Relaxed structures: SrZn11

In SrZn11, one Zn atom in 22 (site 1 of 3) was replaced by Cd, Au or Hg. All runs used one cell of 24 atoms, in which the atoms and the lattice relaxed.

SrZn11 (I41/amd), relaxed in r2SCAN:
{"group": "I4_1/amd", "origin": 2, "cell": {"a": 10.585, "c": 6.815}, "sites": [["Sr", "4a", 0, 0.25, 0.875], ["Zn", "4b", 0, 0.25, 0.375], ["Zn", "8d", 0, 0, 0.5], ["Zn", "32i", 0.123, 0.0433, 0.1818]]}

SrZn11 (I41/amd), relaxed in PBEsol:
{"group": "I4_1/amd", "origin": 2, "cell": {"a": 10.517, "c": 6.777}, "sites": [["Sr", "4a", 0, 0.25, 0.875], ["Zn", "4b", 0, 0.25, 0.375], ["Zn", "8d", 0, 0, 0.5], ["Zn", "32i", 0.1225, 0.0436, 0.1806]]}

SrZn11 (I41/amd), relaxed in HSE06:
{"group": "I4_1/amd", "origin": 2, "cell": {"a": 10.762, "c": 6.922}, "sites": [["Sr", "4a", 0, 0.25, 0.875], ["Zn", "4b", 0, 0.25, 0.375], ["Zn", "8d", 0, 0, 0.5], ["Zn", "32i", 0.1228, 0.0433, 0.1814]]}

SrZn11 (I41/amd), relaxed in HSE03:
{"group": "I4_1/amd", "origin": 2, "cell": {"a": 10.775, "c": 6.933}, "sites": [["Sr", "4a", 0, 0.25, 0.875], ["Zn", "4b", 0, 0.25, 0.375], ["Zn", "8d", 0, 0, 0.5], ["Zn", "32i", 0.1228, 0.0433, 0.1812]]}

Cd substituting for Zn (site 1 of 3) in SrZn11 (I41/amd), 1 in 22, relaxed in r2SCAN:
{"group": "I-4m2", "cell": {"a": 10.658, "c": 6.839}, "sites": [["Cd", "2b", 0, 0, 0.5], ["Sr", "2a", 0, 0, 0], ["Sr", "2d", 0, 0.5, 0.75], ["Zn", "2c", 0, 0.5, 0.25], ["Zn", "8i", 0, 0.2562, 0.376], ["Zn", "16j", 0.1224, 0.2923, 0.0568], ["Zn", "16j", 0.1242, 0.2089, 0.6939]]}

Cd substituting for Zn (site 1 of 3) in SrZn11 (I41/amd), 1 in 22, relaxed in PBEsol:
{"group": "I-4m2", "cell": {"a": 10.586, "c": 6.799}, "sites": [["Cd", "2b", 0, 0, 0.5], ["Sr", "2a", 0, 0, 0], ["Sr", "2d", 0, 0.5, 0.75], ["Zn", "2c", 0, 0.5, 0.25], ["Zn", "8i", 0, 0.2561, 0.376], ["Zn", "16j", 0.122, 0.2925, 0.0557], ["Zn", "16j", 0.1237, 0.2085, 0.6949]]}

Cd substituting for Zn (site 1 of 3) in SrZn11 (I41/amd), 1 in 22, relaxed in HSE06:
{"group": "I-4m2", "cell": {"a": 10.834, "c": 6.94}, "sites": [["Cd", "2b", 0, 0, 0.5], ["Sr", "2a", 0, 0, 0], ["Sr", "2d", 0, 0.5, 0.75], ["Zn", "2c", 0, 0.5, 0.25], ["Zn", "8i", 0, 0.2557, 0.376], ["Zn", "16j", 0.1223, 0.2923, 0.0565], ["Zn", "16j", 0.1239, 0.2087, 0.6942]]}

Au substituting for Zn (site 1 of 3) in SrZn11 (I41/amd), 1 in 22, relaxed in r2SCAN:
{"group": "I-4m2", "cell": {"a": 10.641, "c": 6.777}, "sites": [["Au", "2b", 0, 0, 0.5], ["Sr", "2a", 0, 0, 0], ["Sr", "2d", 0, 0.5, 0.75], ["Zn", "2c", 0, 0.5, 0.25], ["Zn", "8i", 0, 0.2516, 0.3761], ["Zn", "16j", 0.1222, 0.293, 0.0572], ["Zn", "16j", 0.1236, 0.2071, 0.6928]]}

Au substituting for Zn (site 1 of 3) in SrZn11 (I41/amd), 1 in 22, relaxed in PBEsol:
{"group": "I-4m2", "cell": {"a": 10.571, "c": 6.737}, "sites": [["Au", "2b", 0, 0, 0.5], ["Sr", "2a", 0, 0, 0], ["Sr", "2d", 0, 0.5, 0.75], ["Zn", "2c", 0, 0.5, 0.25], ["Zn", "8i", 0, 0.2514, 0.3759], ["Zn", "16j", 0.1219, 0.2933, 0.0561], ["Zn", "16j", 0.123, 0.2068, 0.694]]}

Au substituting for Zn (site 1 of 3) in SrZn11 (I41/amd), 1 in 22, relaxed in HSE06:
{"group": "I-4m2", "cell": {"a": 10.809, "c": 6.873}, "sites": [["Au", "2b", 0, 0, 0.5], ["Sr", "2a", 0, 0, 0], ["Sr", "2d", 0, 0.5, 0.75], ["Zn", "2c", 0, 0.5, 0.25], ["Zn", "8i", 0, 0.2501, 0.3759], ["Zn", "16j", 0.1221, 0.2932, 0.057], ["Zn", "16j", 0.123, 0.2067, 0.6931]]}

Hg substituting for Zn (site 1 of 3) in SrZn11 (I41/amd), 1 in 22, relaxed in r2SCAN:
{"group": "I-4m2", "cell": {"a": 10.67, "c": 6.835}, "sites": [["Hg", "2b", 0, 0, 0.5], ["Sr", "2a", 0, 0, 0], ["Sr", "2d", 0, 0.5, 0.75], ["Zn", "2c", 0, 0.5, 0.25], ["Zn", "8i", 0, 0.2573, 0.3767], ["Zn", "16j", 0.1224, 0.2917, 0.0572], ["Zn", "16j", 0.1244, 0.2094, 0.6938]]}

Hg substituting for Zn (site 1 of 3) in SrZn11 (I41/amd), 1 in 22, relaxed in PBEsol:
{"group": "I-4m2", "cell": {"a": 10.596, "c": 6.799}, "sites": [["Hg", "2b", 0, 0, 0.5], ["Sr", "2a", 0, 0, 0], ["Sr", "2d", 0, 0.5, 0.75], ["Zn", "2c", 0, 0.5, 0.25], ["Zn", "8i", 0, 0.257, 0.3764], ["Zn", "16j", 0.1219, 0.292, 0.0559], ["Zn", "16j", 0.1239, 0.209, 0.695]]}

Hg substituting for Zn (site 1 of 3) in SrZn11 (I41/amd), 1 in 22, relaxed in HSE06:
{"group": "I-4m2", "cell": {"a": 10.839, "c": 6.939}, "sites": [["Hg", "2b", 0, 0, 0.5], ["Sr", "2a", 0, 0, 0], ["Sr", "2d", 0, 0.5, 0.75], ["Zn", "2c", 0, 0.5, 0.25], ["Zn", "8i", 0, 0.2562, 0.3764], ["Zn", "16j", 0.1223, 0.292, 0.0567], ["Zn", "16j", 0.1241, 0.2089, 0.6941]]}

Hg substituting for Zn (site 1 of 3) in SrZn11 (I41/amd), 1 in 22, relaxed in HSE03:
{"group": "I-4m2", "cell": {"a": 10.853, "c": 6.949}, "sites": [["Hg", "2b", 0, 0, 0.5], ["Sr", "2a", 0, 0, 0], ["Sr", "2d", 0, 0.5, 0.75], ["Zn", "2c", 0, 0.5, 0.25], ["Zn", "8i", 0, 0.2563, 0.3765], ["Zn", "16j", 0.1222, 0.292, 0.0565], ["Zn", "16j", 0.124, 0.2089, 0.6943]]}
